Ba5HoNi3Ag3 (Pmc21)

The starting structure is that of Ba2PtAu (Pmc21), with the Ba on one of its sites replaced by Ho, Pt replaced by Ni, and Au replaced by Ag.

VASP relaxed the atoms and the lattice in PBE, with PBE PAW potentials (Ni_pv, Ag, Ba_sv_GW, Ho_3), a 520 eV cutoff, Gaussian smearing of 0.1 eV and 6×2×2 k-points along the computed cell's own vectors. The spins are collinear and spin–orbit coupling is left out, so no moment has an orbital part. An atom's moment is the part within a sphere round it, so the atoms' moments needn't add up to the cell's.

Computing times, on virtual CPUs of a shared Intel Xeon server
Method | k-points | Work | Runs | Total CPU time
PBE (VASP) | 6×2×2 | 1 cell of 24 atoms, relaxed | 6 | 18 h
A total includes any relaxation, mostly from another method's geometry, and further runs for band edges, spin states, other properties or references, whose cells and meshes can differ.

The 4f electrons of Ho are frozen in the core, as in Ho³⁺, so no computed moment includes theirs. By Hund's rules the free ion has 10 μB, from spin and orbit together, and a crystal's field can lower that. The PBE formation energy is against the pure elements, each relaxed by the same method, and has no fitted corrections. In a test on known compounds, such values lay typically 0.05 eV per atom from measured enthalpies, and over 0.18 in one case of ten. It doesn't show whether the crystal is stable against other compounds.

The crystal is orthorhombic (Pmc21). Its 24-atom cell in extended XYZ format, in Å:
24
Lattice="4.5478 0 0 0 13.4061 0 0 0 12.0336" pbc="T T T"
Ni 2.274 5.04 6.956
Ni 2.274 8.366 0.939
Ni 0 10.09 4.856
Ni 0 12.057 11.68
Ni 0 1.349 5.663
Ni 0 3.316 10.872
Ag 0 7.983 11.346
Ag 2.274 10.013 6.657
Ag 2.274 12.052 0.98
Ag 2.274 1.354 6.996
Ag 2.274 3.393 0.64
Ag 0 5.423 5.33
Ba 0 5.735 1.559
Ba 2.274 7.991 4.104
Ba 0 7.671 7.576
Ba 2.274 10.149 10.414
Ba 2.274 12.307 4.341
Ba 0 12.3 7.638
Ba 0 1.106 1.621
Ba 2.274 1.099 10.357
Ba 2.274 3.257 4.397
Ba 2.274 5.415 10.121
Ho 0 10.031 1.671
Ho 0 3.375 7.688

Spin moments in μB, without the 4f electrons of Ho, in the same order of atoms:
PBE: 0.00 0.00 0.00 0.00 0.00 0.00 0.00 0.00 0.00 0.00 0.00 0.00 0.00 0.00 0.00 0.00 0.00 0.00 0.00 0.00 0.00 0.00 0.00 0.00

Net spin moment of the 24-atom cell, without the 4f electrons of Ho: PBE gives 0.00 μB
Formation energy: PBE gives −0.092 eV/atom
Volume: PBE gives 30.57 Å³ per atom

In PBE the state given has no atom with a moment of 0.1 μB or more, and no gap or one of under 0.1 eV. Its spins started with sizes of 1.5 μB on Ni. The crystal was first relaxed from a start with parallel spins, and two other patterns of signs were then tried at that geometry. Both ended with much the same moments as the first. An order that wasn't tried may lie lower. The relaxation kept the symmetry of the atoms and their starting spins. Any distortions of under 0.02 Å were then averaged out.